Nb2MoCN2 (P3m1)

Nb2MoCN2 was modelled from Nb2WCN2 (P3m1; itself made from NbN by substitution) by replacing W by Mo.

How was it computed?
PBEsol: plane-wave DFT (VASP), gave the structure

Computing times, on virtual CPUs of a shared server
Method | k-points | One run
PBEsol (VASP) | 14×14×4 | not given
r2SCAN (Quantum ESPRESSO) | 14×14×4 | 8.6 min on 2 CPUs
One run is the wall time to compute the 6-atom cell from scratch, at fixed geometry with those k-points, plus any analysis of its bands, orbitals and charges, which differs between methods.

The formation energy's elemental references include diamond-cubic C. The plasma energy is the unscreened one, from the bands' slopes on the Fermi surface, which was sampled on a fine grid of its own, and not on the k-mesh. It is not the plasmon's energy, which is shifted by transitions between bands. Among metals that have been measured, Drude fits to optical data mostly come within 10% of such values for simple and noble metals. They are up to about 40% lower for transition metals and their compounds, and lower still for strongly correlated ones. The mean over directions is a root mean square, and can be far from the value in any one direction: here the values in the basal plane and along c differ by a factor of up to 1.7. The product ρλ of resistivity and mean free path follows from the Fermi surface alone, which was sampled on a fine grid of its own, and not on the k-mesh. It assumes one mean free path λ for all electrons, and gives neither ρ nor λ by itself. The smaller it is, the less resistivity a thin film's or wire's surfaces add. As a guide to real films it is rough: among metals that have been measured, fits to resistivity against thickness match it for some, and are larger for most, at times tenfold. The mean over directions is a harmonic one, and can be far from the value in any one direction: here the values in the basal plane and along c differ by a factor of up to 2.5.

What does the calculation predict?
Property | PBEsol
Formation energy (eV/atom) | −0.928
Volume per atom (Å³) | 10.52
Drude plasma energy (mean over directions), in eV | 2.38
Resistivity times mean free path, ρλ (mean over directions), in 10⁻¹⁶ Ω m² | 28.1

It has no band gap in PBEsol, and the states at the Fermi level are mainly Nb d and Mo d.

Where are the atoms?
The crystal is trigonal (P3m1). Its primitive cell in POSCAR format:
Nb2MoCN2
1.0
2.9227 0 0
-1.4614 2.5311 0
0 0 8.5301
C N Nb Mo
1 2 2 1
Direct
0.6667 0.3333 0.3241
0.6667 0.3333 0.004
0.6667 0.3333 0.67
0 0 0.4994
0 0 0.8355
0 0 0.167